Pd2PtB2 (C2)

Pd2PtB2 was built from Pt3B2 (R-3c) by replacing 66.7% of the Pt by Pd in an ordered pattern.

We optimised the atoms and lattice with plane-wave r2SCAN in our DFT code, keeping the symmetry. For comparison we relaxed it with the hybrid HSE06 (our DFT code) and the machine-learned potential PET-OMAD-S.

Computing times, on virtual CPUs of a shared AMD EPYC server
Method | k-points | One run
r2SCAN (our DFT code) | 7×7×7 | 2.7 min on 1 CPU
r2SCAN (VASP) | 7×7×7 | not given
r2SCAN+rVV10 (VASP) | 7×7×7 | not given
MS-B86bl (VASP) | 7×7×7 | not given
HSE06 (our DFT code) | 7×7×7 | 82 s on 8 CPUs
PET-OMAD-S | n/a | under 1 s on 1 CPU
One run is the wall time to compute the 10-atom cell from scratch, at fixed geometry with those k-points, plus any analysis of its bands, orbitals and charges, which differs between methods.

HSE06 tends to make a metal's bands too wide and its moments too large, so a GGA is often nearer to measurement. The density of states is a broadened average over interpolated bands, and can be 20% or more from the value at the Fermi level itself.

Property | r2SCAN | HSE06 | PET-OMAD-S
Formation energy (eV/atom) | −0.207 | −0.296 | −0.218
Volume per atom (Å³) | 12.15 | 12.01 | 11.82
Bulk modulus (GPa) | 208 | n/a | 213
Density of states within 0.4 eV of E_F (states/eV per atom) | 0.16 | 0.11 | n/a
Shear modulus (GPa) | 66 | n/a | 58
Debye temperature from elasticity (K) | 346 | n/a | 323

It has no band gap in r2SCAN. It has none in HSE06 either.

At 0 K, PBEsol in our DFT code finds no imaginary vibration at the zone centre. Its r2SCAN energy of mixing from Pt3B2 and Pd3B2 in the R-3c structure is −23 meV/atom.

{"space_group": "C2 (No. 5)", "abc_angstrom": [9.081, 5.744, 5.402], "angles": [90, 120.38, 90], "sites": [["B", "4c", 0.4102, 0.2469, 0.0921], ["B", "4c", 0.1043, 0.2523, 0.4063], ["Pd", "2a", 0, 0.0752, 0], ["Pd", "2b", 0, 0.9318, 0.5], ["Pt", "4c", 0.1601, 0.5887, 0.3234], ["Pd", "4c", 0.1633, 0.4086, 0.8282]]}